Relaxed structures: FeTi2S4

Hydrostatic pressure was applied to FeTi2S4. The atoms and the lattice relaxed at each pressure.

FeTi2S4 (Fd-3m), spin-polarized, relaxed in PBEsol (Quantum ESPRESSO):
{"group": "Fd-3m", "origin": 2, "cell": {"a": 9.862}, "sites": [["Fe", "8a", 0.125, 0.125, 0.125], ["S", "32e", 0.0031, 0.0031, 0.7469], ["Ti", "16d", 0, 0, 0.5]]}

FeTi2S4 (started in Fd-3m), spin-polarized, relaxed in optB88-vdW (SIESTA):
{"group": "F-43m", "cell": {"a": 10.062}, "sites": [["Fe", "4b", 0, 0, 0.5], ["Fe", "4d", 0.25, 0.25, 0.75], ["S", "16e", 0.1209, 0.1209, 0.8791], ["S", "16e", 0.1291, 0.1291, 0.3709], ["Ti", "16e", 0.125, 0.125, 0.125]]}

FeTi2S4 (Fd-3m), at 2 GPa, spin-polarized, relaxed in PBEsol (Quantum ESPRESSO):
{"group": "Fd-3m", "origin": 2, "cell": {"a": 9.799}, "sites": [["Fe", "8b", 0.125, 0.125, 0.625], ["S", "32e", 0.0027, 0.0027, 0.2473], ["Ti", "16c", 0, 0, 0]]}

FeTi2S4 (started in Fd-3m), at 2 GPa, spin-polarized, relaxed in optB88-vdW (SIESTA):
{"group": "F-43m", "cell": {"a": 9.992}, "sites": [["Fe", "4b", 0, 0, 0.5], ["Fe", "4c", 0.25, 0.25, 0.25], ["S", "16e", 0.1212, 0.1212, 0.1212], ["S", "16e", 0.1289, 0.1289, 0.6289], ["Ti", "16e", 0.125, 0.125, 0.875]]}

FeTi2S4 (started in Fd-3m), at 4 GPa, spin-polarized, relaxed in PBEsol (Quantum ESPRESSO):
{"group": "F-43m", "cell": {"a": 9.741}, "sites": [["Fe", "4b", 0, 0, 0.5], ["Fe", "4d", 0.25, 0.25, 0.75], ["S", "16e", 0.1224, 0.1224, 0.8776], ["S", "16e", 0.1274, 0.1274, 0.3726], ["Ti", "16e", 0.1251, 0.1251, 0.1251]]}

FeTi2S4 (Fd-3m), at 4 GPa, spin-polarized, relaxed in optB88-vdW (SIESTA):
{"group": "Fd-3m", "origin": 2, "cell": {"a": 9.928}, "sites": [["Fe", "8a", 0.125, 0.125, 0.125], ["S", "32e", 0.0035, 0.0035, 0.7465], ["Ti", "16d", 0, 0, 0.5]]}

FeTi2S4 (Fd-3m), at 6 GPa, spin-polarized, relaxed in PBEsol (Quantum ESPRESSO):
{"group": "Fd-3m", "origin": 2, "cell": {"a": 9.686}, "sites": [["Fe", "8b", 0.125, 0.125, 0.625], ["S", "32e", 0.0022, 0.0022, 0.2478], ["Ti", "16c", 0, 0, 0]]}

FeTi2S4 (started in Fd-3m), at 6 GPa, spin-polarized, relaxed in optB88-vdW (SIESTA):
{"group": "F-43m", "cell": {"a": 9.873}, "sites": [["Fe", "4b", 0, 0, 0.5], ["Fe", "4c", 0.25, 0.25, 0.25], ["S", "16e", 0.1217, 0.1217, 0.1217], ["S", "16e", 0.1283, 0.1283, 0.6283], ["Ti", "16e", 0.125, 0.125, 0.875]]}
